Relaxed structures: Tl2MnSnBr6

In Tl2MnSnBr6, a fraction x of the Tl atoms was replaced by Ag. Every composition used one cell of 10 atoms with 2 of these sites, and the atoms and the lattice relaxed.

Tl2MnSnBr6 (R-3), spin-polarized, relaxed in r2SCAN (VASP):
{"group": "R-3", "cell": {"a": 7.872, "c": 18.546}, "sites": [["Br", "18f", 0.0245, 0.4333, 0.7494], ["Mn", "3a", 0, 0, 0], ["Sn", "3b", 0, 0, 0.5], ["Tl", "6c", 0, 0, 0.2282]]}

Tl2MnSnBr6 (R-3), spin-polarized, relaxed in MS0 (VASP):
{"group": "R-3", "cell": {"a": 7.863, "c": 18.75}, "sites": [["Br", "18f", 0.0235, 0.4324, 0.7488], ["Mn", "3a", 0, 0, 0], ["Sn", "3b", 0, 0, 0.5], ["Tl", "6c", 0, 0, 0.2258]]}

Tl2MnSnBr6 (R-3), spin-polarized, relaxed in HSE06 (VASP):
{"group": "R-3", "cell": {"a": 7.904, "c": 18.858}, "sites": [["Br", "18f", 0.0236, 0.4359, 0.7494], ["Mn", "3a", 0, 0, 0], ["Sn", "3b", 0, 0, 0.5], ["Tl", "6c", 0, 0, 0.2243]]}

TlAgMnSnBr6 (R3), spin-polarized, relaxed in MS0 (VASP):
{"group": "R3", "cell": {"a": 7.538, "c": 19.17}, "sites": [["Ag", "3a", 0, 0, 0.7873], ["Br", "9b", 0.0045, 0.7057, 0.0814], ["Br", "9b", 0.0948, 0.3541, 0.5825], ["Mn", "3a", 0, 0, 0.0039], ["Sn", "3a", 0, 0, 0.4982], ["Tl", "3a", 0, 0, 0.2189]]}

TlAgMnSnBr6 (R3), spin-polarized, relaxed in HSE06 (VASP):
{"group": "R3", "cell": {"a": 7.578, "c": 19.242}, "sites": [["Ag", "3a", 0, 0, 0.2026], ["Br", "9b", 0.0212, 0.4316, 0.7528], ["Br", "9b", 0.0411, 0.6724, 0.5855], ["Mn", "3a", 0, 0, 0.9963], ["Sn", "3a", 0, 0, 0.5041], ["Tl", "3a", 0, 0, 0.7821]]}

Ag2MnSnBr6 (R-3), spin-polarized, relaxed in HSE06 (VASP):
{"group": "R-3", "cell": {"a": 7.272, "c": 19.216}, "sites": [["Ag", "6c", 0, 0, 0.1949], ["Br", "18f", 0.0068, 0.3059, 0.0821], ["Mn", "3a", 0, 0, 0], ["Sn", "3b", 0, 0, 0.5]]}
